Relaxed structures: LiMg

Superlattices of LiMg and LiAg were built with (110) interfaces. Each has n planes of Mg and then n of Ag, and n was varied. Each stands free: its atoms and lattice relaxed, so the two kinds of layer share one in-plane lattice. The two pure crystals are given unstrained, in the same structure.

LiMg (Pm-3m), relaxed in PBEsol (VASP):
{"group": "Pm-3m", "cell": {"a": 3.419}, "sites": [["Li", "1b", 0.5, 0.5, 0.5], ["Mg", "1a", 0, 0, 0]]}

LiMg (Pm-3m), relaxed in vdW-DF (SIESTA):
{"group": "Pm-3m", "cell": {"a": 3.454}, "sites": [["Li", "1b", 0.5, 0.5, 0.5], ["Mg", "1a", 0, 0, 0]]}

Li2MgAg (P4/mmm), 1 + 1 superlattice, relaxed in PBEsol (VASP):
{"group": "P4/mmm", "cell": {"a": 4.042, "c": 4.247}, "sites": [["Ag", "1a", 0, 0, 0], ["Li", "2e", 0, 0.5, 0.5], ["Mg", "1c", 0.5, 0.5, 0]]}

Li2MgAg (P4/mmm), 1 + 1 superlattice, relaxed in r2SCAN (our DFT code):
{"group": "P4/mmm", "cell": {"a": 4.066, "c": 4.28}, "sites": [["Ag", "1a", 0, 0, 0], ["Li", "2e", 0, 0.5, 0.5], ["Mg", "1c", 0.5, 0.5, 0]]}

Li2MgAg (P4/mmm), 1 + 1 superlattice, relaxed in vdW-DF (SIESTA) (doubtful: it relaxed to a cell whose proportions differ from the given one's by over 8%):
{"group": "P4/mmm", "cell": {"a": 4.239, "c": 4.024}, "sites": [["Ag", "1a", 0, 0, 0], ["Li", "2e", 0, 0.5, 0.5], ["Mg", "1c", 0.5, 0.5, 0]]}

LiAg (Pm-3m), relaxed in vdW-DF (SIESTA):
{"group": "Pm-3m", "cell": {"a": 3.218}, "sites": [["Ag", "1a", 0, 0, 0], ["Li", "1b", 0.5, 0.5, 0.5]]}
